Cr3CoAg3O8 (C2/m)

The starting structure is that of Li3Fe3NiO8 (R-3m), with Ni replaced by Co, Fe replaced by Cr, and Li replaced by Ag.

Method
VASP relaxed the atoms and the lattice in PBE+U, with PBE PAW potentials (O, Cr_pv, Co, Ag), a 520 eV cutoff, Gaussian smearing of 0.05 eV, U = 3.7 eV on Cr d, U = 3.32 eV on Co d and 5×5×5 k-points along the computed cell's own vectors. r2SCAN was run once at that geometry, with no U, from the same starting spins. Its potential for Cr has the 3p shell in the core. The spins are collinear and spin–orbit coupling is left out, so no moment has an orbital part. An atom's moment is the part within a sphere round it, so the atoms' moments needn't add up to the cell's. In a test, such moments on V to Ni lay typically 0.2 to 0.4 μB from measured ordered moments. In a test, a search of spin orders like the one below ended with antiparallel spins for three in four known antiferromagnets, and with parallel ones for seven in eight ferromagnets.

Computing times, on virtual CPUs of a shared Intel Xeon server
Method | k-points | Work | Runs | Total CPU time
PBE+U (VASP) | 5×5×5 | 1 cell of 15 atoms, relaxed | 21 | 17 h
r2SCAN (VASP) | 5×5×5 | 1 cell of 15 atoms, fixed geometry | 1 | 95 min
A total includes any relaxation, mostly from another method's geometry, and further runs for band edges, spin states, other properties or references, whose cells and meshes can differ.

A machine-learned potential finds that the relaxed structure, once disturbed, distorts and gains about 48 meV per atom or more. The PBE+U formation energy is against the pure elements, each relaxed by the same method but with no U on Cr or Co. It includes the fitted corrections of Wang et al. (2021) that the Materials Project uses: −0.687 eV for each O, −1.999 eV for each Cr and −1.638 eV for each Co. In a test on known compounds, such values lay typically 0.05 eV per atom from measured enthalpies, and over 0.18 in one case of ten. It doesn't show whether the crystal is stable against other compounds.

Structure
The crystal is monoclinic, C2/m (No. 12), with a = 10.308 Å, b = 6.016 Å, c = 7.226 Å, β = 120.5°. These and the sites are of the conventional cell, and the computed one has 15 atoms.

Element | Site | Position | Spin moment in PBE+U (μB) | Spin moment in r2SCAN (μB)
O | 4i | 0.3916, 0, 0.1644 | −0.01 | −0.01
O | 8j | 0.1361, 0.2427, 0.1621 | 0.03 | 0.01
O | 4i | 0.1047, 0, 0.8527 | −0.09 | −0.14
Cr | 4e | 1/4, 1/4, 0 | 2.92 | 2.76
Cr | 2b | 0, 1/2, 0 | −2.92 | −2.84
Co | 2a | 0, 0, 0 | −0.93 | −0.45
Ag | 4f | 1/4, 1/4, 1/2 | 0.01 | 0.00
Ag | 2d | 0, 1/2, 1/2 | 0.01 | 0.00

Results
Property | Method and value
Net spin moment of the 15-atom cell | PBE+U gives 2.00 μB, r2SCAN gives 2.01 μB
Formation energy | PBE+U gives −1.543 eV/atom
Volume | PBE+U gives 12.87 Å³ per atom

In PBE+U the state given has antiparallel spins that don't cancel, and a gap at the computed k-points. Its spins started with sizes of 4 μB on Cr and 0.6 μB on Co. The crystal was first relaxed from a start with parallel spins, and two other patterns of signs were then tried at that geometry. The lower lay 10 meV per atom of Co or Cr below the first state, so it was relaxed in its turn and is the one given. The first had antiparallel spins that don't cancel, with a net moment of 8.00 μB for this cell. So small a difference leaves the true order open. The relaxation kept the symmetry of the atoms and their starting spins. Any distortions of under 0.02 Å were then averaged out. The crystal started in the space group R-3m and ended in C2/m. That change may belong to this one state at 0 K, and need not be seen in a sample.